Relaxed structures: Mo4FeCoB4

Biaxial strain was applied to Mo4FeCoB4 in the (110) plane. Positive strain is tensile. The atoms and the rest of the lattice relaxed, so that the only stress is the imposed one.

Mo4FeCoB4 (P4/m), -2% biaxial strain in the (110) plane, spin-polarized, relaxed in PBE (GPAW):
{"group": "P2/m", "cell": {"a": 5.706, "b": 3.119, "c": 5.715, "beta": 92.03}, "sites": [["B", "2m", 0.1167, 0, 0.3892], ["B", "2m", 0.3895, 0, 0.8857], ["Co", "1g", 0.5, 0, 0.5], ["Fe", "1a", 0, 0, 0], ["Mo", "2n", 0.1776, 0.5, 0.6787], ["Mo", "2n", 0.3229, 0.5, 0.1775]]}

Mo4FeCoB4 (P4/m), -1% biaxial strain in the (110) plane, spin-polarized, relaxed in PBE (GPAW):
{"group": "P2/m", "cell": {"a": 5.713, "b": 3.151, "c": 5.718, "beta": 91.0}, "sites": [["B", "2m", 0.1163, 0, 0.3896], ["B", "2m", 0.3897, 0, 0.8848], ["Co", "1g", 0.5, 0, 0.5], ["Fe", "1a", 0, 0, 0], ["Mo", "2n", 0.1775, 0.5, 0.6783], ["Mo", "2n", 0.3225, 0.5, 0.1775]]}

Mo4FeCoB4 (P4/m), +1% biaxial strain in the (110) plane, spin-polarized, relaxed in PBE (GPAW):
{"group": "P2/m", "cell": {"a": 5.729, "b": 3.215, "c": 5.733, "beta": 90.98}, "sites": [["B", "2m", 0.1168, 0, 0.3897], ["B", "2m", 0.3899, 0, 0.8842], ["Co", "1g", 0.5, 0, 0.5], ["Fe", "1a", 0, 0, 0], ["Mo", "2n", 0.1774, 0.5, 0.678], ["Mo", "2n", 0.3227, 0.5, 0.1774]]}

Mo4FeCoB4 (P4/m), +2% biaxial strain in the (110) plane, spin-polarized, relaxed in PBE (GPAW):
{"group": "P2/m", "cell": {"a": 5.737, "b": 3.247, "c": 5.745, "beta": 91.94}, "sites": [["B", "2m", 0.1175, 0, 0.3895], ["B", "2m", 0.3899, 0, 0.8843], ["Co", "1g", 0.5, 0, 0.5], ["Fe", "1a", 0, 0, 0], ["Mo", "2n", 0.1774, 0.5, 0.6782], ["Mo", "2n", 0.3233, 0.5, 0.1773]]}

Mo4FeCoB4 (P4/m), +2% biaxial strain in the (110) plane, other dimensions held, spin-polarized, relaxed in PBE (GPAW):
{"group": "P2/m", "cell": {"a": 5.78, "b": 3.247, "c": 5.78, "beta": 91.13}, "sites": [["B", "2m", 0.1159, 0, 0.6094], ["B", "2m", 0.3903, 0, 0.1168], ["Co", "1g", 0.5, 0, 0.5], ["Fe", "1a", 0, 0, 0], ["Mo", "2n", 0.1772, 0.5, 0.323], ["Mo", "2n", 0.3221, 0.5, 0.8228]]}
